Relaxed structures: Mg2ZnO3

In Mg2ZnO3, one Zn atom in 4 was replaced by Al, Ag or Bi. All runs used one cell of 24 atoms, in which the atoms and the lattice relaxed.

Al substituting for Zn in Mg2ZnO3 (P-3m1), 1 in 4, relaxed in r2SCAN (VASP):
{"group": "P-3m1", "cell": {"a": 6.013, "c": 7.302}, "sites": [["Al", "1a", 0, 0, 0], ["Mg", "2d", "1/3", "2/3", 0.3311], ["Mg", "6i", 0.1673, 0.3346, 0.6645], ["O", "1b", 0, 0, 0.5], ["O", "2d", "1/3", "2/3", 0.8212], ["O", "3f", 0, 0.5, 0.5], ["O", "6i", 0.1534, 0.3069, 0.1636], ["Zn", "3e", 0, 0.5, 0]]}

Al substituting for Zn in Mg2ZnO3 (P-3m1), 1 in 4, relaxed in PBEsol (VASP):
{"group": "P-3m1", "cell": {"a": 6.026, "c": 7.316}, "sites": [["Al", "1a", 0, 0, 0], ["Mg", "2d", "1/3", "2/3", 0.33], ["Mg", "6i", 0.1674, 0.3348, 0.6647], ["O", "1b", 0, 0, 0.5], ["O", "2d", "1/3", "2/3", 0.8233], ["O", "3f", 0, 0.5, 0.5], ["O", "6i", 0.1539, 0.3078, 0.163], ["Zn", "3e", 0, 0.5, 0]]}

Ag substituting for Zn in Mg2ZnO3 (P-3m1), 1 in 4, spin-polarized, relaxed in r2SCAN (VASP):
{"group": "C2/m", "cell": {"a": 10.532, "b": 5.972, "c": 7.407, "beta": 92.22}, "sites": [["Ag", "2c", 0, 0, 0.5], ["Mg", "4i", 0.163, 0.5, 0.8405], ["Mg", "4i", 0.1644, 0, 0.8365], ["Mg", "8j", 0.0877, 0.2483, 0.1647], ["O", "2a", 0, 0, 0], ["O", "2b", 0, 0.5, 0], ["O", "4e", 0.25, 0.25, 0], ["O", "4i", 0.1722, 0.5, 0.3283], ["O", "4i", 0.1848, 0, 0.316], ["O", "8j", 0.0774, 0.2559, 0.681], ["Zn", "2d", 0, 0.5, 0.5], ["Zn", "4f", 0.25, 0.25, 0.5]]}

Bi substituting for Zn in Mg2ZnO3 (P-3m1), 1 in 4, relaxed in PBEsol (VASP):
{"group": "P-3m1", "cell": {"a": 6.113, "c": 7.641}, "sites": [["Bi", "1a", 0, 0, 0], ["Mg", "2d", "1/3", "2/3", 0.3401], ["Mg", "6i", 0.1687, 0.3373, 0.6573], ["O", "1b", 0, 0, 0.5], ["O", "2d", "1/3", "2/3", 0.8312], ["O", "3f", 0, 0.5, 0.5], ["O", "6i", 0.1719, 0.3438, 0.1931], ["Zn", "3e", 0, 0.5, 0]]}
